Co3Pd2 (P-3m1)

Co3Pd2 was derived from Co3Ni2 (P-3m1; itself made from Co by substitution) by replacing Ni by Pd.

How was it computed?
PBEsol: plane-wave DFT (VASP), gave the structure
PET-OMat-S: machine-learned potential, relaxed for itself

Computing times, on virtual CPUs of a shared AMD EPYC server
Method | k-points | One run
PBEsol (VASP) | 15×15×2 | not given
PET-OMat-S | n/a | under 1 s on 1 CPU
PBEsol+DMFT (w2dynamics) | 20×20×2 | 20 min on 16 CPUs
One run is the wall time to compute the 10-atom cell from scratch, at fixed geometry with those k-points, plus any analysis of its bands, orbitals and charges, which differs between methods. DMFT's k-points and times are for primitive cells, which can have fewer atoms, and one run covers its bands and all the iterations of its loop.

In a related crystal, the magnetocrystalline anisotropy (positive for an easy axis) still moved with levels on about a quarter more k-points along each axis than its usual fine mesh. The anisotropy is the energy with the spins across an axis, as a mean over such directions, less that with them along it. Here that axis is the crystal's main axis of symmetry. It is the spin-orbit part alone, with no dipolar or shape energy, for a perfectly ordered crystal at 0 K, from the magnetic force theorem on a finer k-mesh than the one listed (in the first method, 29×29×3). In tests on 17 metals, PBEsol gave the measured sign for 16, but came within a factor of two for only 10. The spins were started parallel, and another order may lie lower.

What does the calculation predict?
Formation energy (eV/atom): PBEsol gives 0.086, PET-OMat-S gives 0.067
Spin moment per atom (μB): PBEsol gives 1.07
Volume per atom (Å³): PBEsol gives 12.22, PET-OMat-S gives 12.82
Magnetocrystalline anisotropy (positive for an easy axis), in meV/atom: PBEsol gives 0.052

It has no band gap in PBEsol, and the states at the Fermi level are mainly Co d and Pd d. LDA in the program Quantum ESPRESSO disagrees on the spin moment per atom, giving 0.00 μB. Dynamical mean-field theory (PBEsol+DMFT in w2dynamics; U = 7.3 eV and J = 0.88 eV on Co d; U = 5.1 eV and J = 0.7 eV on Pd d) describes the paramagnet at 600 K. Such results depend on U and J. The paramagnet is a metal whose quasiparticles are damped, so its mass enhancement is rough. It has a mass enhancement of 2.4 and unscreened d moments of up to 1.2 μB.

What is known of its stability?
At 0 K, PET-OMat-S finds no imaginary vibration at the zone centre. In PBEsol it is unstable against its elements.

Where are the atoms?
data_Co3Pd2
_symmetry_space_group_name_H-M 'P-3m1'
_symmetry_Int_Tables_number 164
_cell_length_a 2.599
_cell_length_b 2.599
_cell_length_c 20.894
_cell_angle_alpha 90
_cell_angle_beta 90
_cell_angle_gamma 120
loop_
_atom_site_label
_atom_site_fract_x
_atom_site_fract_y
_atom_site_fract_z
Co1 0.6667 0.3333 0.3618
Co2 0.3333 0.6667 0.2718
Co3 0.3333 0.6667 0.4547
Pd1 0.6667 0.3333 0.1708
Pd2 0.3333 0.6667 0.0569